Relaxed structures: ZnS

A uniaxial stress strained ZnS along [111]. Positive strain is tensile. The atoms and the rest of the lattice relaxed, so that the only stress is the imposed one.

ZnS (F-43m), relaxed in PW91 (Quantum ESPRESSO):
{"group": "F-43m", "cell": {"a": 5.445}, "sites": [["S", "4c", 0.25, 0.25, 0.25], ["Zn", "4a", 0, 0, 0]]}

ZnS (F-43m), relaxed in PBE+D3(BJ) (SIESTA):
{"group": "F-43m", "cell": {"a": 5.422}, "sites": [["S", "4d", 0.25, 0.25, 0.75], ["Zn", "4a", 0, 0, 0]]}

ZnS (F-43m), -0.8% uniaxial strain along [111], relaxed in PBEsol (GPAW):
{"group": "R3m", "cell": {"a": 3.794, "c": 9.201}, "sites": [["S", "3a", 0, 0, 0.2506], ["Zn", "3a", 0, 0, 0.9994]]}

ZnS (F-43m), -0.8% uniaxial strain along [111], relaxed in PW91 (Quantum ESPRESSO):
{"group": "R3m", "cell": {"a": 3.857, "c": 9.355}, "sites": [["S", "3a", 0, 0, 0.2505], ["Zn", "3a", 0, 0, 0.9995]]}

ZnS (F-43m), -0.8% uniaxial strain along [111], relaxed in PBE+D3(BJ) (SIESTA):
{"group": "R3m", "cell": {"a": 3.84, "c": 9.317}, "sites": [["S", "3a", 0, 0, 0.2506], ["Zn", "3a", 0, 0, 0.9994]]}

ZnS (F-43m), -1.6% uniaxial strain along [111], relaxed in PBEsol (GPAW):
{"group": "R3m", "cell": {"a": 3.802, "c": 9.126}, "sites": [["S", "3a", 0, 0, 0.7487], ["Zn", "3a", 0, 0, 0.0013]]}

ZnS (F-43m), -1.6% uniaxial strain along [111], relaxed in PW91 (Quantum ESPRESSO):
{"group": "R3m", "cell": {"a": 3.864, "c": 9.28}, "sites": [["S", "3a", 0, 0, 0.2511], ["Zn", "3a", 0, 0, 0.9989]]}

ZnS (F-43m), -1.6% uniaxial strain along [111], relaxed in PBE+D3(BJ) (SIESTA):
{"group": "R3m", "cell": {"a": 3.845, "c": 9.242}, "sites": [["S", "3a", 0, 0, 0.2512], ["Zn", "3a", 0, 0, 0.9988]]}

ZnS (F-43m), -2.4% uniaxial strain along [111], relaxed in PBEsol (GPAW):
{"group": "R3m", "cell": {"a": 3.81, "c": 9.052}, "sites": [["S", "3a", 0, 0, 0.252], ["Zn", "3a", 0, 0, 0.998]]}

ZnS (F-43m), -2.4% uniaxial strain along [111], relaxed in PW91 (Quantum ESPRESSO):
{"group": "R3m", "cell": {"a": 3.871, "c": 9.204}, "sites": [["S", "3a", 0, 0, 0.2517], ["Zn", "3a", 0, 0, 0.9983]]}

ZnS (F-43m), -2.4% uniaxial strain along [111], relaxed in PBE+D3(BJ) (SIESTA):
{"group": "R3m", "cell": {"a": 3.852, "c": 9.167}, "sites": [["S", "3a", 0, 0, 0.748], ["Zn", "3a", 0, 0, 0.002]]}

ZnS (F-43m), -2.4% uniaxial strain along [111], other dimensions held, relaxed in PBEsol (GPAW):
{"group": "R3m", "cell": {"a": 3.786, "c": 9.052}, "sites": [["S", "3a", 0, 0, 0.2516], ["Zn", "3a", 0, 0, 0.9983]]}

ZnS (F-43m), -2.4% uniaxial strain along [111], other dimensions held, relaxed in PW91 (Quantum ESPRESSO):
{"group": "R3m", "cell": {"a": 3.85, "c": 9.204}, "sites": [["S", "3a", 0, 0, 0.2514], ["Zn", "3a", 0, 0, 0.9986]]}

ZnS (F-43m), -2.4% uniaxial strain along [111], other dimensions held, relaxed in PBE+D3(BJ) (SIESTA):
{"group": "R3m", "cell": {"a": 3.834, "c": 9.167}, "sites": [["S", "3a", 0, 0, 0.2517], ["Zn", "3a", 0, 0, 0.9983]]}
